NaLiSeO4 (F-43m)

This crystal was modelled from CsLiSeO4 (F-43m) by replacing Cs by Na.

Method
We optimised the atoms and lattice with plane-wave HSE06 in VASP, keeping the symmetry. We then ran RPA@r2SCAN (VASP) on the result. For comparison we relaxed it with r2SCAN (VASP).

Computing times, on virtual CPUs of a shared AMD EPYC server
Method | k-points | One run
HSE06 (VASP) | 5×5×5 | 5.8 min on 8 CPUs
r2SCAN (VASP) | 5×5×5 | 80 s on 1 CPU
MN15-L (VASP) | 5×5×5 | 14 min on 1 CPU
LAK (VASP) | 5×5×5 | 90 s on 1 CPU
DSH (VASP) | 3×3×3 | 2.6 min on 1 CPU
RPA@r2SCAN (VASP) | n/a | 27 min on 16 CPUs
HSE06+BSE (VASP) | 6×6×6 | 9.9 min on 16 CPUs
One run is the wall time to compute the 7-atom cell from scratch, at fixed geometry with those k-points, plus any analysis of its bands, orbitals and charges, which differs between methods. One run of DSH (VASP) leaves out the run for its permittivity. The time of a method with +BSE in its name includes its semilocal bands and screening, but not the run whose gap it borrows. The RPA's time for a cell covers about twenty starts of its program, on the primitive cell and several k-meshes, which count as one run.

A machine-learned potential finds that this structure, once disturbed, distorts and gains at least 151 meV per atom. The RPA's numerical error is about 5 meV per atom in a crystal with a clear gap and 15 in one without, or at times three times that, so it doesn't resolve smaller differences.

Structure
The crystal is cubic (F-43m). Its primitive cell in fractional coordinates:
a, b, c = 5.659, 5.659, 5.659 Å; α, β, γ = 60°, 60°, 60°
Li 0.75 0.75 0.75
O 0.6175 0.1476 0.6175
O 0.6175 0.6175 0.1476
O 0.6175 0.6175 0.6175
O 0.1476 0.6175 0.6175
Se 0.5 0.5 0.5
Na 0 0 0

Stability
At 0 K, PBEsol in the program VASP finds it unstable, with imaginary vibration at the zone centre (down to 147i cm⁻¹).

Properties
Method | Band gap (eV) | Formation energy (eV/atom) | Volume per atom (Å³) | Harmonic-mean electron mass (m_e)
HSE06 | 5.22 | −1.315 | 18.30 | n/a
r2SCAN | 4.15 | −1.375 | 18.19 | 0.621
RPA@r2SCAN | n/a | −1.401 | n/a | n/a

In HSE06 the conduction edge is mainly Na s and O s. The hybrid DSH in the program VASP disagrees on the band gap, giving 8.56 eV. MN15-L typically makes a semiconductor's gap 0.5 eV too narrow. MN15-L in the program VASP disagrees on the band gap, giving 2.24 eV. Excitons were added by the Bethe-Salpeter equation (HSE06+BSE, in VASP), on PBEsol bands moved rigidly to the gap of HSE06. In tests, such excitons' binding energies lay up to 35% above those of published calculations. The ions are held still. In a polar crystal their screening weakens the real binding, at times severalfold if it is well under 1 eV. The equation's k-mesh and limited bands can put its refractive index 5% off, or 10% near the absorption edge. HSE06's gap is often 1 to 3 eV too narrow in a wide-gap crystal, and about 1 eV in a thin film, which puts the excitons too low by as much, and an index up to 15% too high. In HSE06+BSE, the lowest direct exciton's binding energy is 2.22 eV and the mean refractive index at 589 nm is 1.58. The binding energy counts from the smallest direct gap, and that exciton is dark or weak.